Relaxed structures from a DFT study of P on Sb's site in InSb (F-43m)

They can include metastable forms and reference structures, such as a clean host or a free molecule. Learned potentials proposed many of the starting structures, and made any amorphous part.

A periodic cell (In27PSb26), relaxed in r2SCAN+rVV10:
54
Lattice="9.7811 0 -9.7811 0 9.7811 -9.7811 9.7811 9.7811 0" pbc="T T T"
In 12.936 12.937 -19.456
In 9.898 9.898 -19.447
P 11.413 11.421 -17.927
Sb 14.649 14.649 -17.948
Sb 17.965 17.967 -17.937
In 12.935 9.892 -16.409
In 9.885 12.94 -16.405
In 9.78 6.526 -16.298
In 6.525 9.78 -16.3
In 16.297 13.045 -16.301
In 13.048 16.295 -16.302
Sb 11.417 8.182 -14.702
Sb 8.178 11.421 -14.702
Sb 14.649 11.403 -14.698
Sb 11.403 14.65 -14.698
Sb 17.932 14.672 -14.674
Sb 14.672 17.934 -14.672
In 9.78 3.264 -13.036
In 6.524 6.521 -13.044
In 3.264 9.778 -13.035
In 9.78 9.781 -13.047
In 6.522 13.039 -13.04
In 13.048 13.046 -13.048
Sb 11.423 4.868 -11.389
Sb 8.149 8.155 -11.414
Sb 14.669 8.157 -11.409
Sb 4.86 11.421 -11.383
Sb 11.413 11.415 -11.418
Sb 17.961 11.406 -11.383
Sb 8.154 14.672 -11.411
Sb 14.675 14.674 -11.413
Sb 11.407 17.963 -11.379
In 6.528 3.263 -9.783
In 3.267 6.523 -9.784
In 9.78 6.517 -9.787
In 6.516 9.781 -9.784
In 13.038 9.786 -9.777
In 9.786 13.039 -9.779
Sb 11.412 8.147 -8.152
Sb 8.147 11.414 -8.152
Sb 14.675 11.414 -8.152
Sb 11.412 14.677 -8.151
Sb 8.177 4.868 -8.144
Sb 4.86 8.184 -8.148
In 6.522 6.526 -6.524
In 9.787 9.786 -6.526
In 13.04 13.039 -6.521
Sb 4.891 4.891 -4.895
Sb 8.155 8.156 -4.895
Sb 11.411 11.412 -4.886
In 3.263 6.525 -3.263
In 9.786 6.525 -3.259
In 6.526 9.781 -3.258
In 6.527 6.528 0

A periodic cell (In27PSb26, charge +2), relaxed in r2SCAN+rVV10:
54
Lattice="9.7811 0 -9.7811 0 9.7811 -9.7811 9.7811 9.7811 0" pbc="T T T"
Sb 18.018 17.984 -17.887
Sb 13.981 13.95 -17.726
P 12.078 12.066 -17.603
In 13.09 10.012 -16.308
In 10.034 13.09 -16.308
Sb 11.415 8.287 -14.767
Sb 8.265 11.44 -14.783
Sb 17.825 14.705 -14.778
Sb 14.693 17.84 -14.808
Sb 14.718 11.41 -14.475
Sb 11.386 14.726 -14.452
In 9.775 9.808 -13.052
In 16.284 16.316 -13.047
In 16.336 9.721 -12.929
In 13.063 13.065 -12.906
In 9.698 16.352 -12.878
Sb 11.266 4.954 -11.605
Sb 4.949 11.272 -11.626
Sb 8.148 8.16 -11.452
Sb 14.561 8.114 -11.397
Sb 11.394 11.398 -11.379
Sb 17.927 11.531 -11.425
Sb 8.105 14.542 -11.361
Sb 11.537 17.925 -11.391
Sb 14.71 14.726 -11.345
In 9.739 6.52 -9.804
In 6.512 9.761 -9.811
In 6.548 3.331 -9.706
In 3.327 6.534 -9.672
In 13.008 9.793 -9.732
In 9.807 13.002 -9.706
Sb 11.39 8.105 -8.168
Sb 8.115 11.373 -8.157
Sb 14.689 11.416 -8.177
Sb 8.242 4.883 -8.085
Sb 4.899 8.241 -8.087
Sb 11.433 14.664 -8.139
In 6.529 0.044 -6.532
In 12.925 6.426 -6.502
In 0.06 6.5 -6.505
In 6.554 6.541 -6.516
In 9.747 9.725 -6.546
In 6.457 12.934 -6.504
In 13.053 13.008 -6.54
Sb 4.885 4.899 -4.954
Sb 11.382 11.377 -4.97
Sb 8.152 8.144 -4.835
In 6.542 3.248 -3.405
In 3.228 6.55 -3.398
In 13.037 9.694 -3.45
In 9.71 13.039 -3.448
In 3.085 3.086 -0.517
In 6.723 6.739 -0.196
In 9.707 9.718 -0.217

A periodic cell (In27PSb26, charge -2), relaxed in r2SCAN+rVV10:
54
Lattice="9.7811 0 -9.7811 0 9.7811 -9.7811 9.7811 9.7811 0" pbc="T T T"
In 9.934 9.87 -19.441
Sb 14.632 14.638 -17.992
P 11.437 11.41 -17.947
Sb 17.975 17.948 -17.947
In 12.893 9.858 -16.477
In 9.875 12.846 -16.459
In 9.797 6.532 -16.282
In 6.56 9.769 -16.282
In 16.282 13.053 -16.318
In 13.043 16.273 -16.32
Sb 11.441 8.2 -14.691
Sb 8.206 11.427 -14.685
Sb 14.632 11.383 -14.735
Sb 11.37 14.629 -14.742
Sb 17.946 14.653 -14.671
Sb 14.674 17.911 -14.685
In 9.761 9.752 -13.058
In 13.04 13.049 -13.088
In 9.8 3.267 -13.002
In 6.531 6.508 -13.04
In 3.295 9.77 -13.019
Sb 11.461 4.874 -11.36
Sb 8.168 8.135 -11.397
Sb 14.663 8.149 -11.435
Sb 4.902 11.426 -11.383
Sb 11.412 11.414 -11.435
Sb 17.977 11.369 -11.38
Sb 14.685 14.642 -11.413
Sb 8.138 14.669 -11.443
Sb 11.416 17.934 -11.395
In 6.573 3.262 -9.773
In 3.299 6.528 -9.779
In 9.78 6.488 -9.791
In 6.513 9.761 -9.803
In 13.053 9.795 -9.788
In 9.786 13.053 -9.797
In 3.144 12.868 -9.722
Sb 11.416 8.154 -8.163
Sb 8.15 11.418 -8.164
Sb 8.224 4.863 -8.112
Sb 4.893 8.189 -8.132
Sb 14.706 11.407 -8.143
Sb 11.427 14.678 -8.149
In 6.501 6.486 -6.565
In 3.276 3.253 -6.515
In 9.79 9.791 -6.524
Sb 4.906 4.899 -4.883
Sb 8.14 8.144 -4.92
Sb 11.427 11.408 -4.869
In 6.507 3.217 -3.298
In 3.227 6.502 -3.296
In 9.785 6.515 -3.286
In 6.519 9.787 -3.28
In 6.526 6.526 -0.011

A periodic cell (In27PSb26, charge -1, atomic moments summing to 0.6 μB), relaxed in r2SCAN+rVV10:
54
Lattice="9.7811 0 -9.7811 0 9.7811 -9.7811 9.7811 9.7811 0" pbc="T T T"
In 12.926 12.91 -19.469
In 9.912 9.901 -19.431
Sb 14.639 14.649 -17.964
P 11.418 11.429 -17.926
Sb 17.966 17.966 -17.938
In 12.909 9.885 -16.436
In 9.874 12.912 -16.419
In 9.785 6.533 -16.291
In 6.54 9.784 -16.286
In 16.286 13.05 -16.306
In 13.046 16.289 -16.301
Sb 11.428 8.191 -14.695
Sb 8.186 11.434 -14.691
Sb 14.639 11.396 -14.71
Sb 11.384 14.649 -14.708
Sb 17.935 14.667 -14.671
Sb 14.67 17.932 -14.673
In 9.769 9.774 -13.058
In 6.512 13.022 -13.051
In 13.042 13.05 -13.062
In 9.788 3.272 -13.018
In 6.525 6.522 -13.04
In 3.276 9.782 -13.021
In 16.305 9.79 -13.042
Sb 11.441 4.875 -11.373
Sb 8.159 8.152 -11.406
Sb 14.667 8.156 -11.416
Sb 4.873 11.434 -11.377
Sb 11.411 11.415 -11.425
Sb 17.967 11.397 -11.376
Sb 8.146 14.674 -11.421
Sb 14.674 14.668 -11.411
Sb 11.405 17.965 -11.377
In 6.543 3.272 -9.774
In 3.274 6.533 -9.779
In 9.776 6.504 -9.79
In 16.309 6.53 -9.779
In 6.506 9.774 -9.795
In 13.039 9.79 -9.779
In 9.783 13.043 -9.785
Sb 11.411 8.148 -8.154
Sb 8.143 11.414 -8.156
Sb 11.415 14.678 -8.15
Sb 8.191 4.875 -8.125
Sb 4.869 8.192 -8.136
Sb 14.684 11.414 -8.148
In 3.264 3.26 -6.516
In 6.508 6.519 -6.539
In 9.787 9.79 -6.523
Sb 4.898 4.898 -4.886
Sb 8.149 8.154 -4.898
Sb 11.415 11.414 -4.876
In 3.247 6.519 -3.275
In 9.788 6.529 -3.258

A periodic cell (In64PSb63), relaxed in r2SCAN+rVV10:
128
Lattice="-13.0415 0 13.0415 0 13.0415 13.0415 -13.0415 13.0415 0" pbc="T T T"
In -6.519 6.519 0.003
In -6.518 3.257 3.259
In -13.045 9.785 3.265
In -16.297 13.038 3.264
Sb -11.412 11.456 4.847
Sb -14.628 14.673 4.847
Sb -4.887 4.889 4.889
Sb -8.154 8.156 4.887
In -6.521 0.001 6.522
In -13.039 6.519 6.522
In -6.522 6.521 6.519
In -16.302 9.78 6.521
In -9.789 9.806 6.496
In -13.044 13.04 6.515
In -16.279 16.294 6.497
Sb -11.401 8.152 8.15
Sb -14.671 11.413 8.15
Sb -8.154 11.415 8.148
Sb -11.411 14.673 8.143
Sb -14.669 17.93 8.147
Sb -8.152 4.888 8.153
Sb -4.89 8.152 8.151
Sb -17.933 14.683 8.152
In -13.045 3.263 9.788
In -16.302 6.519 9.782
In -9.787 6.498 9.802
In -3.259 6.521 9.782
In -19.562 9.78 9.781
In -13.04 9.78 9.781
In -6.521 9.783 9.781
In -22.821 13.036 9.789
In -16.303 13.043 9.781
In -9.784 13.044 9.778
In -19.588 16.294 9.806
In -13.039 16.299 9.778
In -6.52 16.299 9.782
In -9.783 19.561 9.78
Sb -8.153 8.149 11.413
Sb -14.671 8.15 11.412
Sb -17.934 11.412 11.412
Sb -11.41 11.412 11.412
Sb -4.887 11.415 11.415
Sb -14.671 14.673 11.412
Sb -8.151 14.671 11.412
Sb -17.935 17.93 11.413
Sb -11.412 17.931 11.412
Sb -14.668 21.197 11.415
Sb -11.409 4.849 11.452
Sb -21.238 14.673 11.457
In -16.294 3.261 13.04
In -13.044 6.513 13.038
In -22.819 9.783 13.039
In -16.302 9.78 13.043
In -9.784 9.778 13.044
In -19.569 13.039 13.039
In -13.042 13.04 13.041
In -6.519 13.044 13.044
In -16.304 16.299 13.044
In -9.78 16.302 13.041
In -19.584 19.54 13.047
In -13.039 19.563 13.044
In -16.275 22.85 13.051
In -25.961 13.164 13.163
In -22.941 16.187 13.159
Sb -14.63 4.849 14.674
Sb -11.411 8.143 14.671
Sb -17.934 8.153 14.682
Sb -14.671 11.411 14.673
Sb -8.151 11.412 14.671
Sb -21.239 11.457 14.671
P -24.452 14.677 14.674
Sb -17.939 14.672 14.672
Sb -11.411 14.672 14.672
Sb -4.883 14.671 14.673
Sb -21.233 17.89 14.67
Sb -14.671 17.931 14.671
Sb -8.151 17.931 14.674
Sb -17.929 21.194 14.661
Sb -11.412 21.199 14.674
Sb -14.624 24.5 14.674
In -22.942 13.162 16.185
In -25.967 16.188 16.187
In -16.28 6.499 16.296
In -19.588 9.807 16.293
In -13.038 9.777 16.299
In -6.521 9.779 16.3
In -16.304 13.044 16.299
In -9.781 13.04 16.302
In -19.568 16.304 16.304
In -13.042 16.301 16.303
In -22.819 19.554 16.303
In -16.303 19.561 16.3
In -9.784 19.563 16.3
Sb -14.669 8.149 17.93
Sb -17.935 11.414 17.928
Sb -11.412 11.411 17.932
Sb -21.233 14.671 17.89
Sb -14.671 14.669 17.933
Sb -8.152 14.672 17.932
Sb -24.453 17.891 17.89
Sb -17.933 17.931 17.932
Sb -11.409 17.93 17.934
Sb -21.193 21.19 17.931
Sb -14.671 21.191 17.933
Sb -17.932 24.452 17.933
In -19.583 13.048 19.54
In -26.076 19.54 19.54
In -16.301 9.783 19.561
In -9.783 9.779 19.562
In -13.038 13.043 19.565
In -22.819 16.305 19.555
In -16.302 16.299 19.562
In -9.784 16.297 19.567
In -19.562 19.561 19.562
Sb -14.668 11.414 21.196
Sb -17.93 14.662 21.194
Sb -11.412 14.671 21.202
Sb -21.192 17.931 21.192
Sb -14.671 17.931 21.194
Sb -24.463 21.194 21.195
Sb -17.932 21.192 21.193
Sb -21.193 24.453 21.194
In -16.277 13.047 22.847
In -26.075 22.848 22.849
Sb -14.628 14.67 24.497
Sb -17.93 17.93 24.455
Sb -21.191 21.19 24.454
Sb -24.452 24.497 24.501

A periodic cell (In27PSb26), relaxed in HSE06:
54
Lattice="9.7811 0 -9.7811 0 9.7811 -9.7811 9.7811 9.7811 0" pbc="T T T"
In 12.936 12.937 -19.456
In 9.898 9.898 -19.447
P 11.413 11.421 -17.927
Sb 14.649 14.649 -17.948
Sb 17.965 17.967 -17.937
In 12.935 9.892 -16.409
In 9.885 12.94 -16.405
In 9.78 6.526 -16.298
In 6.525 9.78 -16.3
In 16.297 13.045 -16.301
In 13.048 16.295 -16.302
Sb 11.417 8.182 -14.702
Sb 8.178 11.421 -14.702
Sb 14.649 11.403 -14.698
Sb 11.403 14.65 -14.698
Sb 17.932 14.672 -14.674
Sb 14.672 17.934 -14.672
In 9.78 3.264 -13.036
In 6.524 6.521 -13.044
In 3.264 9.778 -13.035
In 9.78 9.781 -13.047
In 6.522 13.039 -13.04
In 13.048 13.046 -13.048
Sb 11.423 4.868 -11.389
Sb 8.149 8.155 -11.414
Sb 14.669 8.157 -11.409
Sb 4.86 11.421 -11.383
Sb 11.413 11.415 -11.418
Sb 17.961 11.406 -11.383
Sb 8.154 14.672 -11.411
Sb 14.675 14.674 -11.413
Sb 11.407 17.963 -11.379
In 6.528 3.263 -9.783
In 3.267 6.523 -9.784
In 9.78 6.517 -9.787
In 6.516 9.781 -9.784
In 13.038 9.786 -9.777
In 9.786 13.039 -9.779
Sb 11.412 8.147 -8.152
Sb 8.147 11.414 -8.152
Sb 14.675 11.414 -8.152
Sb 11.412 14.677 -8.151
Sb 8.177 4.868 -8.144
Sb 4.86 8.184 -8.148
In 6.522 6.526 -6.524
In 9.787 9.786 -6.526
In 13.04 13.039 -6.521
Sb 4.891 4.891 -4.895
Sb 8.155 8.156 -4.895
Sb 11.411 11.412 -4.886
In 3.263 6.525 -3.263
In 9.786 6.525 -3.259
In 6.526 9.781 -3.258
In 6.527 6.528 0

A periodic cell (In27PSb26, charge +2), relaxed in HSE06:
54
Lattice="9.7811 0 -9.7811 0 9.7811 -9.7811 9.7811 9.7811 0" pbc="T T T"
Sb 18.013 17.985 -17.879
Sb 13.966 13.94 -17.686
P 12.078 12.065 -17.59
In 13.101 10.013 -16.308
In 10.033 13.1 -16.31
Sb 11.422 8.286 -14.766
Sb 8.268 11.442 -14.778
Sb 17.832 14.705 -14.782
Sb 14.694 17.841 -14.806
Sb 14.714 11.404 -14.473
Sb 11.389 14.719 -14.457
In 9.778 9.806 -13.049
In 16.286 16.313 -13.05
In 16.332 9.722 -12.937
In 13.066 13.066 -12.91
In 9.704 16.344 -12.895
Sb 11.275 4.942 -11.598
Sb 4.936 11.278 -11.613
Sb 8.146 8.159 -11.454
Sb 14.558 8.127 -11.403
Sb 11.398 11.399 -11.38
Sb 17.92 11.529 -11.429
Sb 8.116 14.545 -11.37
Sb 11.531 17.921 -11.401
Sb 14.711 14.721 -11.345
In 9.744 6.523 -9.81
In 6.515 9.765 -9.813
In 6.548 3.329 -9.705
In 3.327 6.537 -9.678
In 13.002 9.79 -9.727
In 9.804 12.997 -9.706
Sb 11.386 8.103 -8.162
Sb 8.114 11.376 -8.151
Sb 14.687 11.413 -8.175
Sb 8.241 4.888 -8.094
Sb 4.901 8.239 -8.096
Sb 11.432 14.665 -8.144
In 6.526 0.05 -6.526
In 12.917 6.432 -6.491
In 0.064 6.503 -6.504
In 6.554 6.544 -6.514
In 9.746 9.729 -6.543
In 6.456 12.924 -6.487
In 13.053 13.012 -6.542
Sb 11.385 11.38 -4.968
Sb 4.886 4.899 -4.95
Sb 8.152 8.144 -4.832
In 6.538 3.246 -3.399
In 3.229 6.547 -3.393
In 13.039 9.696 -3.448
In 9.709 13.041 -3.445
In 3.09 3.091 -0.489
In 9.665 9.676 -0.257
In 6.764 6.781 -0.25

A periodic cell (In27PSb26, charge -2), relaxed in HSE06:
54
Lattice="9.7811 0 -9.7811 0 9.7811 -9.7811 9.7811 9.7811 0" pbc="T T T"
In 9.934 9.87 -19.441
Sb 14.632 14.638 -17.992
P 11.437 11.41 -17.947
Sb 17.975 17.948 -17.947
In 12.893 9.858 -16.477
In 9.875 12.846 -16.459
In 9.797 6.532 -16.282
In 6.56 9.769 -16.282
In 16.282 13.053 -16.318
In 13.043 16.273 -16.32
Sb 11.441 8.2 -14.691
Sb 8.206 11.427 -14.685
Sb 14.632 11.383 -14.735
Sb 11.37 14.629 -14.742
Sb 17.946 14.653 -14.671
Sb 14.674 17.911 -14.685
In 9.761 9.752 -13.058
In 13.04 13.049 -13.088
In 9.8 3.267 -13.002
In 6.531 6.508 -13.04
In 3.295 9.77 -13.019
Sb 11.461 4.874 -11.36
Sb 8.168 8.135 -11.397
Sb 14.663 8.149 -11.435
Sb 4.902 11.426 -11.383
Sb 11.412 11.414 -11.435
Sb 17.977 11.369 -11.38
Sb 14.685 14.642 -11.413
Sb 8.138 14.669 -11.443
Sb 11.416 17.934 -11.395
In 6.573 3.262 -9.773
In 3.299 6.528 -9.779
In 9.78 6.488 -9.791
In 6.513 9.761 -9.803
In 13.053 9.795 -9.788
In 9.786 13.053 -9.797
In 3.144 12.868 -9.722
Sb 11.416 8.154 -8.163
Sb 8.15 11.418 -8.164
Sb 8.224 4.863 -8.112
Sb 4.893 8.189 -8.132
Sb 14.706 11.407 -8.143
Sb 11.427 14.678 -8.149
In 6.501 6.486 -6.565
In 3.276 3.253 -6.515
In 9.79 9.791 -6.524
Sb 4.906 4.899 -4.883
Sb 8.14 8.144 -4.92
Sb 11.427 11.408 -4.869
In 6.507 3.217 -3.298
In 3.227 6.502 -3.296
In 9.785 6.515 -3.286
In 6.519 9.787 -3.28
In 6.526 6.526 -0.011

A periodic cell (In27PSb26, charge -1, net moment 1 μB), relaxed in HSE06:
54
Lattice="9.7811 0 -9.7811 0 9.7811 -9.7811 9.7811 9.7811 0" pbc="T T T"
In 12.926 12.91 -19.469
In 9.912 9.901 -19.431
Sb 14.639 14.649 -17.964
P 11.418 11.429 -17.926
Sb 17.966 17.966 -17.938
In 12.909 9.885 -16.436
In 9.874 12.912 -16.419
In 9.785 6.533 -16.291
In 6.54 9.784 -16.286
In 16.286 13.05 -16.306
In 13.046 16.289 -16.301
Sb 11.428 8.191 -14.695
Sb 8.186 11.434 -14.691
Sb 14.639 11.396 -14.71
Sb 11.384 14.649 -14.708
Sb 17.935 14.667 -14.671
Sb 14.67 17.932 -14.673
In 9.769 9.774 -13.058
In 6.512 13.022 -13.051
In 13.042 13.05 -13.062
In 9.788 3.272 -13.018
In 6.525 6.522 -13.04
In 3.276 9.782 -13.021
In 16.305 9.79 -13.042
Sb 11.441 4.875 -11.373
Sb 8.159 8.152 -11.406
Sb 14.667 8.156 -11.416
Sb 4.873 11.434 -11.377
Sb 11.411 11.415 -11.425
Sb 17.967 11.397 -11.376
Sb 8.146 14.674 -11.421
Sb 14.674 14.668 -11.411
Sb 11.405 17.965 -11.377
In 6.543 3.272 -9.774
In 3.274 6.533 -9.779
In 9.776 6.504 -9.79
In 16.309 6.53 -9.779
In 6.506 9.774 -9.795
In 13.039 9.79 -9.779
In 9.783 13.043 -9.785
Sb 11.411 8.148 -8.154
Sb 8.143 11.414 -8.156
Sb 11.415 14.678 -8.15
Sb 8.191 4.875 -8.125
Sb 4.869 8.192 -8.136
Sb 14.684 11.414 -8.148
In 3.264 3.26 -6.516
In 6.508 6.519 -6.539
In 9.787 9.79 -6.523
Sb 4.898 4.898 -4.886
Sb 8.149 8.154 -4.898
Sb 11.415 11.414 -4.876
In 3.247 6.519 -3.275
In 9.788 6.529 -3.258

A periodic cell (In27PSb26), relaxed in DD-RSH-CAM:
54
Lattice="9.7811 0 -9.7811 0 9.7811 -9.7811 9.7811 9.7811 0" pbc="T T T"
In 12.936 12.937 -19.456
In 9.898 9.898 -19.447
P 11.413 11.421 -17.927
Sb 14.649 14.649 -17.948
Sb 17.965 17.967 -17.937
In 12.935 9.892 -16.409
In 9.885 12.94 -16.405
In 9.78 6.526 -16.298
In 6.525 9.78 -16.3
In 16.297 13.045 -16.301
In 13.048 16.295 -16.302
Sb 11.417 8.182 -14.702
Sb 8.178 11.421 -14.702
Sb 14.649 11.403 -14.698
Sb 11.403 14.65 -14.698
Sb 17.932 14.672 -14.674
Sb 14.672 17.934 -14.672
In 9.78 3.264 -13.036
In 6.524 6.521 -13.044
In 3.264 9.778 -13.035
In 9.78 9.781 -13.047
In 6.522 13.039 -13.04
In 13.048 13.046 -13.048
Sb 11.423 4.868 -11.389
Sb 8.149 8.155 -11.414
Sb 14.669 8.157 -11.409
Sb 4.86 11.421 -11.383
Sb 11.413 11.415 -11.418
Sb 17.961 11.406 -11.383
Sb 8.154 14.672 -11.411
Sb 14.675 14.674 -11.413
Sb 11.407 17.963 -11.379
In 6.528 3.263 -9.783
In 3.267 6.523 -9.784
In 9.78 6.517 -9.787
In 6.516 9.781 -9.784
In 13.038 9.786 -9.777
In 9.786 13.039 -9.779
Sb 11.412 8.147 -8.152
Sb 8.147 11.414 -8.152
Sb 14.675 11.414 -8.152
Sb 11.412 14.677 -8.151
Sb 8.177 4.868 -8.144
Sb 4.86 8.184 -8.148
In 6.522 6.526 -6.524
In 9.787 9.786 -6.526
In 13.04 13.039 -6.521
Sb 4.891 4.891 -4.895
Sb 8.155 8.156 -4.895
Sb 11.411 11.412 -4.886
In 3.263 6.525 -3.263
In 9.786 6.525 -3.259
In 6.526 9.781 -3.258
In 6.527 6.528 0

A periodic cell (In27PSb26, charge +2), relaxed in DD-RSH-CAM:
54
Lattice="9.7811 0 -9.7811 0 9.7811 -9.7811 9.7811 9.7811 0" pbc="T T T"
Sb 18.017 17.986 -17.883
Sb 13.969 13.942 -17.708
P 12.077 12.063 -17.605
In 13.095 10.017 -16.313
In 10.038 13.093 -16.315
Sb 11.421 8.29 -14.769
Sb 8.271 11.443 -14.783
Sb 17.828 14.709 -14.784
Sb 14.697 17.838 -14.811
Sb 14.716 11.403 -14.473
Sb 11.386 14.722 -14.456
In 9.776 9.806 -13.05
In 16.285 16.315 -13.048
In 16.334 9.719 -12.929
In 13.066 13.066 -12.91
In 9.7 16.346 -12.885
Sb 11.269 4.948 -11.602
Sb 4.942 11.273 -11.619
Sb 8.147 8.159 -11.453
Sb 14.557 8.117 -11.397
Sb 11.397 11.399 -11.381
Sb 17.926 11.529 -11.422
Sb 8.106 14.542 -11.361
Sb 11.532 17.928 -11.393
Sb 14.712 14.723 -11.343
In 9.742 6.523 -9.808
In 6.514 9.764 -9.812
In 6.55 3.33 -9.704
In 3.327 6.538 -9.676
In 13.004 9.791 -9.728
In 9.805 12.998 -9.706
Sb 11.389 8.102 -8.163
Sb 8.114 11.376 -8.152
Sb 14.688 11.413 -8.177
Sb 8.243 4.884 -8.089
Sb 4.899 8.242 -8.092
Sb 11.433 14.665 -8.143
In 6.529 0.049 -6.529
In 12.923 6.428 -6.498
In 0.063 6.504 -6.505
In 6.554 6.543 -6.516
In 9.746 9.728 -6.545
In 6.455 12.93 -6.494
In 13.053 13.01 -6.542
Sb 4.886 4.899 -4.951
Sb 11.384 11.379 -4.968
Sb 8.153 8.143 -4.832
In 13.039 9.692 -3.451
In 6.54 3.246 -3.402
In 3.227 6.549 -3.396
In 9.706 13.042 -3.449
In 3.082 3.084 -0.506
In 6.737 6.755 -0.216
In 9.694 9.706 -0.227

A periodic cell (In27PSb26, charge -2), relaxed in DD-RSH-CAM:
54
Lattice="9.7811 0 -9.7811 0 9.7811 -9.7811 9.7811 9.7811 0" pbc="T T T"
In 9.934 9.87 -19.441
Sb 14.632 14.638 -17.992
P 11.437 11.41 -17.947
Sb 17.975 17.948 -17.947
In 12.893 9.858 -16.477
In 9.875 12.846 -16.459
In 9.797 6.532 -16.282
In 6.56 9.769 -16.282
In 16.282 13.053 -16.318
In 13.043 16.273 -16.32
Sb 11.441 8.2 -14.691
Sb 8.206 11.427 -14.685
Sb 14.632 11.383 -14.735
Sb 11.37 14.629 -14.742
Sb 17.946 14.653 -14.671
Sb 14.674 17.911 -14.685
In 9.761 9.752 -13.058
In 13.04 13.049 -13.088
In 9.8 3.267 -13.002
In 6.531 6.508 -13.04
In 3.295 9.77 -13.019
Sb 11.461 4.874 -11.36
Sb 8.168 8.135 -11.397
Sb 14.663 8.149 -11.435
Sb 4.902 11.426 -11.383
Sb 11.412 11.414 -11.435
Sb 17.977 11.369 -11.38
Sb 14.685 14.642 -11.413
Sb 8.138 14.669 -11.443
Sb 11.416 17.934 -11.395
In 6.573 3.262 -9.773
In 3.299 6.528 -9.779
In 9.78 6.488 -9.791
In 6.513 9.761 -9.803
In 13.053 9.795 -9.788
In 9.786 13.053 -9.797
In 3.144 12.868 -9.722
Sb 11.416 8.154 -8.163
Sb 8.15 11.418 -8.164
Sb 8.224 4.863 -8.112
Sb 4.893 8.189 -8.132
Sb 14.706 11.407 -8.143
Sb 11.427 14.678 -8.149
In 6.501 6.486 -6.565
In 3.276 3.253 -6.515
In 9.79 9.791 -6.524
Sb 4.906 4.899 -4.883
Sb 8.14 8.144 -4.92
Sb 11.427 11.408 -4.869
In 6.507 3.217 -3.298
In 3.227 6.502 -3.296
In 9.785 6.515 -3.286
In 6.519 9.787 -3.28
In 6.526 6.526 -0.011

A periodic cell (In27PSb26, charge -1, net moment 1 μB), relaxed in DD-RSH-CAM:
54
Lattice="9.7811 0 -9.7811 0 9.7811 -9.7811 9.7811 9.7811 0" pbc="T T T"
In 12.926 12.91 -19.469
In 9.912 9.901 -19.431
Sb 14.639 14.649 -17.964
P 11.418 11.429 -17.926
Sb 17.966 17.966 -17.938
In 12.909 9.885 -16.436
In 9.874 12.912 -16.419
In 9.785 6.533 -16.291
In 6.54 9.784 -16.286
In 16.286 13.05 -16.306
In 13.046 16.289 -16.301
Sb 11.428 8.191 -14.695
Sb 8.186 11.434 -14.691
Sb 14.639 11.396 -14.71
Sb 11.384 14.649 -14.708
Sb 17.935 14.667 -14.671
Sb 14.67 17.932 -14.673
In 9.769 9.774 -13.058
In 6.512 13.022 -13.051
In 13.042 13.05 -13.062
In 9.788 3.272 -13.018
In 6.525 6.522 -13.04
In 3.276 9.782 -13.021
In 16.305 9.79 -13.042
Sb 11.441 4.875 -11.373
Sb 8.159 8.152 -11.406
Sb 14.667 8.156 -11.416
Sb 4.873 11.434 -11.377
Sb 11.411 11.415 -11.425
Sb 17.967 11.397 -11.376
Sb 8.146 14.674 -11.421
Sb 14.674 14.668 -11.411
Sb 11.405 17.965 -11.377
In 6.543 3.272 -9.774
In 3.274 6.533 -9.779
In 9.776 6.504 -9.79
In 16.309 6.53 -9.779
In 6.506 9.774 -9.795
In 13.039 9.79 -9.779
In 9.783 13.043 -9.785
Sb 11.411 8.148 -8.154
Sb 8.143 11.414 -8.156
Sb 11.415 14.678 -8.15
Sb 8.191 4.875 -8.125
Sb 4.869 8.192 -8.136
Sb 14.684 11.414 -8.148
In 3.264 3.26 -6.516
In 6.508 6.519 -6.539
In 9.787 9.79 -6.523
Sb 4.898 4.898 -4.886
Sb 8.149 8.154 -4.898
Sb 11.415 11.414 -4.876
In 3.247 6.519 -3.275
In 9.788 6.529 -3.258
